Relaxed structures: GaAlP2

One point defect at a time was put into GaAlP2: P-on-Al antisite (site 1 of 2); Ga vacancy (site 2 of 2); Al-on-Ga antisite (site 2 of 2). The perfect cell has 48 atoms. Its lattice was held, and the atoms relaxed.

GaAlP2 (Pmm2), relaxed in r2SCAN+rVV10:
{"group": "Pmm2", "cell": {"a": 3.855, "b": 11.571, "c": 5.455}, "sites": [["Al", "1a", 0, 0, 0.9999], ["Al", "2h", 0.5, 0.1674, 0.4998], ["Ga", "1d", 0.5, 0.5, 0.5005], ["Ga", "2g", 0, 0.3344, 0], ["P", "1b", 0, 0.5, 0.2511], ["P", "1c", 0.5, 0, 0.7491], ["P", "2g", 0, 0.1674, 0.2495], ["P", "2h", 0.5, 0.3339, 0.7504]]}

GaAlP2 (Pmm2), relaxed in HSE06:
{"group": "Pmm2", "cell": {"a": 3.867, "b": 11.607, "c": 5.472}, "sites": [["Al", "1a", 0, 0, 0.0002], ["Al", "2h", 0.5, 0.1668, 0.4999], ["Ga", "1d", 0.5, 0.5, 0.5001], ["Ga", "2g", 0, 0.3338, 0.9999], ["P", "1b", 0, 0.5, 0.2502], ["P", "1c", 0.5, 0, 0.7499], ["P", "2g", 0, 0.1668, 0.2502], ["P", "2h", 0.5, 0.3334, 0.7497]]}

A neutral P-on-Al antisite (site 1 of 2) in GaAlP2 (Pmm2), 48-atom cell, relaxed in r2SCAN:
{"group": "Amm2", "cell": {"a": 11.598, "b": 15.462, "c": 10.925}, "sites": [["Al", "2a", 0, 0, 0.4999], ["Al", "4d", 0, 0.2494, 0.4989], ["Al", "8f", 0.1669, 0.1257, 0.7497], ["Al", "8f", 0.1679, 0.1248, 0.2503], ["Ga", "4c", 0.3341, 0, 0.5004], ["Ga", "4c", 0.3346, 0, 0.0008], ["Ga", "4e", 0.5, 0.1249, 0.2503], ["Ga", "4e", 0.5, 0.1249, 0.7497], ["Ga", "8f", 0.3346, 0.2499, 0.0001], ["P", "2a", 0, 0, 0.9999], ["P", "2b", 0.5, 0, 0.3751], ["P", "2b", 0.5, 0, 0.8746], ["P", "4c", 0.1672, 0, 0.3752], ["P", "4c", 0.1698, 0, 0.8729], ["P", "4d", 0, 0.1249, 0.6249], ["P", "4d", 0, 0.1279, 0.1275], ["P", "4e", 0.5, 0.2499, 0.8744], ["P", "8f", 0.1675, 0.2498, 0.3751], ["P", "8f", 0.3337, 0.1251, 0.625], ["P", "8f", 0.334, 0.1249, 0.1251]]}

A neutral P-on-Al antisite (site 1 of 2) in GaAlP2 (Pmm2), 48-atom cell, relaxed in PBEsol:
{"group": "Amm2", "cell": {"a": 11.573, "b": 15.429, "c": 10.91}, "sites": [["Al", "2a", 0, 0, 0.4999], ["Al", "4d", 0, 0.2497, 0.4984], ["Al", "8f", 0.1668, 0.1256, 0.75], ["Al", "8f", 0.1679, 0.1245, 0.2499], ["Ga", "4c", 0.3343, 0, 0.5006], ["Ga", "4c", 0.3348, 0, 0.0009], ["Ga", "4e", 0.5, 0.1249, 0.2504], ["Ga", "4e", 0.5, 0.1249, 0.7499], ["Ga", "8f", 0.3346, 0.25, 0.5002], ["P", "2a", 0, 0, 0.9996], ["P", "2b", 0.5, 0, 0.375], ["P", "2b", 0.5, 0, 0.8745], ["P", "4c", 0.1675, 0, 0.3755], ["P", "4c", 0.1692, 0, 0.8741], ["P", "4d", 0, 0.1252, 0.6249], ["P", "4d", 0, 0.1266, 0.1262], ["P", "4e", 0.5, 0.2499, 0.8744], ["P", "8f", 0.1678, 0.2496, 0.3749], ["P", "8f", 0.3338, 0.125, 0.6251], ["P", "8f", 0.3343, 0.125, 0.1249]]}

A neutral P-on-Al antisite (site 1 of 2) in GaAlP2 (Pmm2), 48-atom cell, relaxed in r2SCAN+rVV10:
{"group": "Amm2", "cell": {"a": 11.571, "b": 15.418, "c": 10.911}, "sites": [["Al", "2a", 0, 0, 0.4999], ["Al", "4d", 0, 0.2496, 0.4987], ["Al", "8f", 0.167, 0.1257, 0.7497], ["Al", "8f", 0.1681, 0.1247, 0.2502], ["Ga", "4c", 0.3343, 0, 0.5004], ["Ga", "4c", 0.3348, 0, 0.0008], ["Ga", "4e", 0.5, 0.1249, 0.7497], ["Ga", "4e", 0.5, 0.1249, 0.2503], ["Ga", "8f", 0.3347, 0.2499, 0.0001], ["P", "2a", 0, 0, 0.9998], ["P", "2b", 0.5, 0, 0.375], ["P", "2b", 0.5, 0, 0.8745], ["P", "4c", 0.1674, 0, 0.3754], ["P", "4c", 0.1699, 0, 0.8731], ["P", "4d", 0, 0.1251, 0.625], ["P", "4d", 0, 0.1275, 0.1273], ["P", "4e", 0.5, 0.2498, 0.8743], ["P", "8f", 0.1677, 0.2497, 0.3751], ["P", "8f", 0.3338, 0.1251, 0.625], ["P", "8f", 0.3342, 0.125, 0.125]]}

A neutral P-on-Al antisite (site 1 of 2) in GaAlP2 (Pmm2), 48-atom cell, relaxed in HSE06:
{"group": "Amm2", "cell": {"a": 11.607, "b": 15.466, "c": 10.943}, "sites": [["Al", "2a", 0, 0, 0.4996], ["Al", "4d", 0, 0.2494, 0.4987], ["Al", "8f", 0.1662, 0.1257, 0.7496], ["Al", "8f", 0.1673, 0.1249, 0.2501], ["Ga", "4c", 0.3335, 0, 0.5004], ["Ga", "4c", 0.3338, 0, 0.0008], ["Ga", "4e", 0.5, 0.1249, 0.2504], ["Ga", "4e", 0.5, 0.1249, 0.75], ["Ga", "8f", 0.3341, 0.2499, 0.0002], ["P", "2a", 0, 0, 0], ["P", "2b", 0.5, 0, 0.3755], ["P", "2b", 0.5, 0, 0.875], ["P", "4c", 0.1668, 0, 0.3747], ["P", "4c", 0.1682, 0, 0.8729], ["P", "4d", 0, 0.1249, 0.6244], ["P", "4d", 0, 0.128, 0.1269], ["P", "4e", 0.5, 0.2499, 0.8748], ["P", "8f", 0.1671, 0.2498, 0.3749], ["P", "8f", 0.3332, 0.125, 0.6254], ["P", "8f", 0.3335, 0.125, 0.1254]]}

A neutral Ga vacancy (site 2 of 2) in GaAlP2 (Pmm2), 48-atom cell, spin-polarized, relaxed in r2SCAN:
{"group": "Amm2", "cell": {"a": 11.598, "b": 15.462, "c": 10.925}, "sites": [["Al", "4c", 0.1674, 0, 0.3757], ["Al", "4c", 0.1697, 0, 0.8753], ["Al", "4d", 0, 0.1249, 0.626], ["Al", "4d", 0, 0.125, 0.125], ["Al", "8f", 0.1679, 0.2496, 0.3753], ["Ga", "2b", 0.5, 0, 0.3742], ["Ga", "4e", 0.5, 0.249, 0.8734], ["Ga", "8f", 0.3347, 0.1239, 0.1231], ["Ga", "8f", 0.336, 0.1243, 0.6265], ["P", "2a", 0, 0, 0.2506], ["P", "2a", 0, 0, 0.7513], ["P", "4c", 0.3335, 0, 0.2497], ["P", "4c", 0.337, 0, 0.7511], ["P", "4d", 0, 0.2496, 0.2511], ["P", "4e", 0.5, 0.1249, 0.9984], ["P", "4e", 0.5, 0.1255, 0.4989], ["P", "8f", 0.1671, 0.1251, 0.9999], ["P", "8f", 0.1676, 0.1247, 0.5013], ["P", "8f", 0.3341, 0.2495, 0.2488]]}

A neutral Ga vacancy (site 2 of 2) in GaAlP2 (Pmm2), 48-atom cell, spin-polarized, relaxed in PBEsol (doubtful):
{"group": "Amm2", "cell": {"a": 11.573, "b": 15.429, "c": 10.91}, "sites": [["Al", "4c", 0.1677, 0, 0.3755], ["Al", "4c", 0.1728, 0, 0.8742], ["Al", "4d", 0, 0.1249, 0.6263], ["Al", "4d", 0, 0.1251, 0.1239], ["Al", "8f", 0.1687, 0.2491, 0.3749], ["Ga", "2b", 0.5, 0, 0.3741], ["Ga", "4e", 0.5, 0.2467, 0.8758], ["Ga", "8f", 0.3363, 0.1222, 0.6293], ["Ga", "8f", 0.3381, 0.124, 0.1207], ["P", "2a", 0, 0, 0.2499], ["P", "2a", 0, 0, 0.752], ["P", "4c", 0.3341, 0, 0.2486], ["P", "4c", 0.3477, 0, 0.7592], ["P", "4d", 0, 0.2493, 0.2511], ["P", "4e", 0.5, 0.117, 0.9905], ["P", "4e", 0.5, 0.1256, 0.5001], ["P", "8f", 0.1684, 0.1244, 0.5022], ["P", "8f", 0.1684, 0.1253, 0.9995], ["P", "8f", 0.3356, 0.2496, 0.2482]]}

A neutral Ga vacancy (site 2 of 2) in GaAlP2 (Pmm2), 48-atom cell, spin-polarized, relaxed in r2SCAN+rVV10:
{"group": "Amm2", "cell": {"a": 11.571, "b": 15.418, "c": 10.911}, "sites": [["Al", "4c", 0.1675, 0, 0.3757], ["Al", "4c", 0.1703, 0, 0.8752], ["Al", "4d", 0, 0.1249, 0.6262], ["Al", "4d", 0, 0.125, 0.1248], ["Al", "8f", 0.1682, 0.2494, 0.3753], ["Ga", "2b", 0.5, 0, 0.3741], ["Ga", "4e", 0.5, 0.2486, 0.8734], ["Ga", "8f", 0.3352, 0.1238, 0.1227], ["Ga", "8f", 0.3364, 0.1241, 0.6269], ["P", "2a", 0, 0, 0.2506], ["P", "2a", 0, 0, 0.7516], ["P", "4c", 0.3336, 0, 0.2497], ["P", "4c", 0.3389, 0, 0.7522], ["P", "4d", 0, 0.2495, 0.2513], ["P", "4e", 0.5, 0.1234, 0.997], ["P", "4e", 0.5, 0.1257, 0.4988], ["P", "8f", 0.1673, 0.1251, 0.9999], ["P", "8f", 0.1679, 0.1246, 0.5018], ["P", "8f", 0.3344, 0.2494, 0.2485]]}

A neutral Ga vacancy (site 2 of 2) in GaAlP2 (Pmm2), 48-atom cell, spin-polarized, relaxed in HSE06 (doubtful):
{"group": "Amm2", "cell": {"a": 11.607, "b": 15.466, "c": 10.943}, "sites": [["Al", "4c", 0.1665, 0, 0.3754], ["Al", "4c", 0.1715, 0, 0.8735], ["Al", "4d", 0, 0.1249, 0.625], ["Al", "4d", 0, 0.125, 0.1243], ["Al", "8f", 0.1672, 0.2495, 0.3748], ["Ga", "2b", 0.5, 0, 0.3744], ["Ga", "4e", 0.5, 0.2487, 0.3718], ["Ga", "8f", 0.3315, 0.1244, 0.1244], ["Ga", "8f", 0.3349, 0.122, 0.6273], ["P", "2a", 0, 0, 0.2495], ["P", "2a", 0, 0, 0.75], ["P", "4c", 0.333, 0, 0.2498], ["P", "4c", 0.3426, 0, 0.7552], ["P", "4d", 0, 0.2497, 0.2498], ["P", "4e", 0.5, 0.1249, 0.4995], ["P", "4e", 0.5, 0.1308, 0.0037], ["P", "8f", 0.1662, 0.1249, 0.9985], ["P", "8f", 0.1671, 0.1247, 0.5004], ["P", "8f", 0.3332, 0.2496, 0.7485]]}

A neutral Al-on-Ga antisite (site 2 of 2) in GaAlP2 (Pmm2), 48-atom cell, relaxed in r2SCAN:
{"group": "Amm2", "cell": {"a": 11.598, "b": 15.462, "c": 10.925}, "sites": [["Al", "2b", 0.5, 0, 0.8746], ["Al", "4c", 0.1671, 0, 0.8751], ["Al", "4c", 0.1672, 0, 0.3751], ["Al", "4d", 0, 0.125, 0.1251], ["Al", "4d", 0, 0.125, 0.6251], ["Al", "8f", 0.1671, 0.2499, 0.8751], ["Ga", "2b", 0.5, 0, 0.3748], ["Ga", "4e", 0.5, 0.2499, 0.3749], ["Ga", "8f", 0.334, 0.1251, 0.6248], ["Ga", "8f", 0.3341, 0.1251, 0.1251], ["P", "2a", 0, 0, 0.2504], ["P", "2a", 0, 0, 0.7503], ["P", "4c", 0.3336, 0, 0.7498], ["P", "4c", 0.3338, 0, 0.2499], ["P", "4d", 0, 0.25, 0.7503], ["P", "4e", 0.5, 0.1249, 0.4996], ["P", "4e", 0.5, 0.1251, 0.9997], ["P", "8f", 0.167, 0.1251, 0.5], ["P", "8f", 0.1671, 0.125, 0.0001], ["P", "8f", 0.3337, 0.25, 0.75]]}

A neutral Al-on-Ga antisite (site 2 of 2) in GaAlP2 (Pmm2), 48-atom cell, relaxed in PBEsol:
{"group": "Amm2", "cell": {"a": 11.573, "b": 15.429, "c": 10.91}, "sites": [["Al", "2b", 0.5, 0, 0.8747], ["Al", "4c", 0.1671, 0, 0.8751], ["Al", "4c", 0.1673, 0, 0.375], ["Al", "4d", 0, 0.1249, 0.125], ["Al", "4d", 0, 0.1249, 0.6249], ["Al", "8f", 0.1673, 0.25, 0.8751], ["Ga", "2b", 0.5, 0, 0.3749], ["Ga", "4e", 0.5, 0.2499, 0.3749], ["Ga", "8f", 0.3341, 0.1252, 0.6248], ["Ga", "8f", 0.3341, 0.1251, 0.1252], ["P", "2a", 0, 0, 0.2504], ["P", "2a", 0, 0, 0.7502], ["P", "4c", 0.3335, 0, 0.7494], ["P", "4c", 0.334, 0, 0.2498], ["P", "4d", 0, 0.25, 0.2502], ["P", "4e", 0.5, 0.125, 0.4996], ["P", "4e", 0.5, 0.1252, 0.9999], ["P", "8f", 0.1673, 0.125, 0.0003], ["P", "8f", 0.1673, 0.125, 0.5002], ["P", "8f", 0.334, 0.25, 0.2498]]}

A neutral Al-on-Ga antisite (site 2 of 2) in GaAlP2 (Pmm2), 48-atom cell, relaxed in r2SCAN+rVV10:
{"group": "Amm2", "cell": {"a": 11.571, "b": 15.418, "c": 10.911}, "sites": [["Al", "2b", 0.5, 0, 0.8747], ["Al", "4c", 0.1674, 0, 0.875], ["Al", "4c", 0.1675, 0, 0.3751], ["Al", "4d", 0, 0.125, 0.625], ["Al", "4d", 0, 0.125, 0.1251], ["Al", "8f", 0.1673, 0.2499, 0.8751], ["Ga", "2b", 0.5, 0, 0.3748], ["Ga", "4e", 0.5, 0.2498, 0.3749], ["Ga", "8f", 0.3342, 0.1251, 0.6248], ["Ga", "8f", 0.3343, 0.1251, 0.1252], ["P", "2a", 0, 0, 0.2505], ["P", "2a", 0, 0, 0.7505], ["P", "4c", 0.3337, 0, 0.7495], ["P", "4c", 0.334, 0, 0.2498], ["P", "4d", 0, 0.2499, 0.7504], ["P", "4e", 0.5, 0.1249, 0.4995], ["P", "4e", 0.5, 0.1252, 0.9997], ["P", "8f", 0.1673, 0.1251, 0.5001], ["P", "8f", 0.1673, 0.125, 0.0003], ["P", "8f", 0.3339, 0.25, 0.7499]]}

A neutral Al-on-Ga antisite (site 2 of 2) in GaAlP2 (Pmm2), 48-atom cell, relaxed in HSE06:
{"group": "Amm2", "cell": {"a": 11.607, "b": 15.466, "c": 10.943}, "sites": [["Al", "2b", 0.5, 0, 0.8749], ["Al", "4c", 0.1668, 0, 0.375], ["Al", "4c", 0.1668, 0, 0.8749], ["Al", "4d", 0, 0.1249, 0.6249], ["Al", "4d", 0, 0.125, 0.1249], ["Al", "8f", 0.1667, 0.25, 0.875], ["Ga", "2b", 0.5, 0, 0.375], ["Ga", "4e", 0.5, 0.25, 0.3751], ["Ga", "8f", 0.3336, 0.1251, 0.625], ["Ga", "8f", 0.3337, 0.125, 0.1251], ["P", "2a", 0, 0, 0.2501], ["P", "2a", 0, 0, 0.7502], ["P", "4c", 0.3334, 0, 0.2502], ["P", "4c", 0.3335, 0, 0.7502], ["P", "4d", 0, 0.25, 0.75], ["P", "4e", 0.5, 0.1249, 0.9999], ["P", "4e", 0.5, 0.125, 0.4999], ["P", "8f", 0.1667, 0.125, 0.9998], ["P", "8f", 0.1667, 0.1251, 0.4997], ["P", "8f", 0.3334, 0.25, 0.2503]]}
